Computed properties of Lu2CoZn4Pb4 (Pmm2)

Lu2CoZn4Pb4 was derived from Y2CoZn4Pb4 (Pmm2; itself made from Y2CoGa8 by substitution) by replacing Y by Lu.

Method
VASP relaxed the cell in PBE, with PBE PAW potentials (Co, Zn, Lu_3, Pb_d), a 450 eV cutoff, Gaussian smearing of 0.1 eV. That geometry also served for LAK (VASP). A copy was also relaxed with the machine-learned potential SevenNet-l3i5.

Computing times, on virtual CPUs of a shared server
Method | k-points | One run
PBE (VASP) | 7×7×3 | 2.1 min on 12 CPUs
LAK (VASP) | 7×7×3 | 8.2 min on 16 CPUs
SevenNet-l3i5 | n/a | under 1 s on 1 CPU
One run is the wall time to compute the 11-atom cell from scratch, at fixed geometry with those k-points, plus any analysis of its bands, orbitals and charges, which differs between methods.

The density of states is a broadened average over interpolated bands, and can be 20% or more from the value at the Fermi level itself. The properties listed below are for a state with no moment on Co.

Structure
The crystal is orthorhombic (Pmm2). Its primitive cell in POSCAR format:
Lu2CoZn4Pb4
1.0
0 -4.3985 0
0 0 4.5253
-12.1208 0 0
Co Zn Lu Pb
1 4 2 4
Direct
0 0 0.9913
0.5 0 0.8801
0.5 0 0.0971
0 0.5 0.522
0.5 0.5 0.6903
0 0 0.6987
0 0 0.3078
0 0.5 0.8651
0 0.5 0.1151
0.5 0 0.5168
0.5 0.5 0.3158

Stability
At 0 K, SevenNet-l3i5 finds a vibration that is very soft or unstable.

Properties
Method | Formation energy (eV/atom) | Volume per atom (Å³) | Bulk modulus (GPa) | Density of states within 0.4 eV of E_F (states/eV per atom)
PBE | −0.077 | 21.93 | n/a | 0.50
SevenNet-l3i5 | −0.122 | 21.98 | 60 | n/a
LAK | n/a | n/a | n/a | 0.45

It has no band gap in PBE. Local-orbital PBE in the program CP2K has no result, as its relaxation didn't settle in 14 steps.